Relaxed structures: Al4BN4As

In Al4BN4As, every Al atom was replaced by Ga or In. Each began in the structure of Al4BN4As, and the atoms and the lattice relaxed within its symmetry.

Al4BN4As (R3m), unstable to distortion according to a learned potential, relaxed in r2SCAN+rVV10 (VASP):
{"group": "R3m", "cell": {"a": 2.946, "c": 46.653}, "sites": [["Al", "3a", 0, 0, 0.0286], ["Al", "3a", 0, 0, 0.1931], ["Al", "3a", 0, 0, 0.4169], ["Al", "3a", 0, 0, 0.8051], ["As", "3a", 0, 0, 0.6233], ["B", "3a", 0, 0, 0.5775], ["N", "3a", 0, 0, 0.0692], ["N", "3a", 0, 0, 0.2338], ["N", "3a", 0, 0, 0.4572], ["N", "3a", 0, 0, 0.8453]]}

Al4BN4As (R3m), unstable to distortion according to a learned potential, relaxed in rev-vdW-DF2 (VASP):
{"group": "R3m", "cell": {"a": 2.962, "c": 46.544}, "sites": [["Al", "3a", 0, 0, 0.0274], ["Al", "3a", 0, 0, 0.1935], ["Al", "3a", 0, 0, 0.4163], ["Al", "3a", 0, 0, 0.8049], ["As", "3a", 0, 0, 0.6244], ["B", "3a", 0, 0, 0.5781], ["N", "3a", 0, 0, 0.0684], ["N", "3a", 0, 0, 0.2346], ["N", "3a", 0, 0, 0.4569], ["N", "3a", 0, 0, 0.8456]]}

Ga4BN4As (R3m), unstable to distortion according to a learned potential, relaxed in rev-vdW-DF2 (VASP):
{"group": "R3m", "cell": {"a": 3.029, "c": 48.198}, "sites": [["As", "3a", 0, 0, 0.6228], ["B", "3a", 0, 0, 0.5784], ["Ga", "3a", 0, 0, 0.0268], ["Ga", "3a", 0, 0, 0.1942], ["Ga", "3a", 0, 0, 0.4165], ["Ga", "3a", 0, 0, 0.8053], ["N", "3a", 0, 0, 0.0681], ["N", "3a", 0, 0, 0.2353], ["N", "3a", 0, 0, 0.4569], ["N", "3a", 0, 0, 0.8457]]}

In4BN4As (R3m), unstable to distortion according to a learned potential, relaxed in rev-vdW-DF2 (VASP):
{"group": "R3m", "cell": {"a": 3.29, "c": 51.568}, "sites": [["As", "3a", 0, 0, 0.6237], ["B", "3a", 0, 0, 0.5833], ["In", "3a", 0, 0, 0.0202], ["In", "3a", 0, 0, 0.1982], ["In", "3a", 0, 0, 0.4133], ["In", "3a", 0, 0, 0.8058], ["N", "3a", 0, 0, 0.0625], ["N", "3a", 0, 0, 0.2408], ["N", "3a", 0, 0, 0.4548], ["N", "3a", 0, 0, 0.8473]]}

Ga4BN4As (R3m), held on the lattice of Al4BN4As, relaxed in r2SCAN+rVV10 (VASP):
{"group": "R3m", "cell": {"a": 2.946, "c": 46.647}, "sites": [["As", "3a", 0, 0, 0.3742], ["B", "3a", 0, 0, 0.4193], ["Ga", "3a", 0, 0, 0.1949], ["Ga", "3a", 0, 0, 0.5853], ["Ga", "3a", 0, 0, 0.8044], ["Ga", "3a", 0, 0, 0.9763], ["N", "3a", 0, 0, 0.1539], ["N", "3a", 0, 0, 0.5443], ["N", "3a", 0, 0, 0.7627], ["N", "3a", 0, 0, 0.9346]]}

Ga4BN4As (R3m), held on the lattice of Al4BN4As, relaxed in rev-vdW-DF2 (VASP):
{"group": "R3m", "cell": {"a": 2.962, "c": 46.544}, "sites": [["As", "3a", 0, 0, 0.3734], ["B", "3a", 0, 0, 0.419], ["Ga", "3a", 0, 0, 0.195], ["Ga", "3a", 0, 0, 0.5857], ["Ga", "3a", 0, 0, 0.8043], ["Ga", "3a", 0, 0, 0.9771], ["N", "3a", 0, 0, 0.1537], ["N", "3a", 0, 0, 0.5444], ["N", "3a", 0, 0, 0.7622], ["N", "3a", 0, 0, 0.9351]]}
